Relaxed structures: SnSiC2

In SnSiC2, every Sn atom was replaced by Ge or Pb. Each began in the structure of SnSiC2, and the atoms and the lattice relaxed within its symmetry.

GeSiC2 (P63mc), relaxed in PBE (VASP):
{"group": "P6_3mc", "cell": {"a": 3.173, "c": 10.392}, "sites": [["C", "2a", 0, 0, 0.0057], ["C", "2b", "1/3", "2/3", 0.2447], ["Ge", "2b", "1/3", "2/3", 0.4384], ["Si", "2a", 0, 0, 0.1872]]}

GeSiC2 (P63mc), held on the lattice of SnSiC2, relaxed in PBE (VASP):
{"group": "P6_3mc", "cell": {"a": 3.346, "c": 11.015}, "sites": [["C", "2a", 0, 0, 0.0063], ["C", "2b", "1/3", "2/3", 0.2439], ["Ge", "2b", "1/3", "2/3", 0.4394], ["Si", "2a", 0, 0, 0.1864]]}
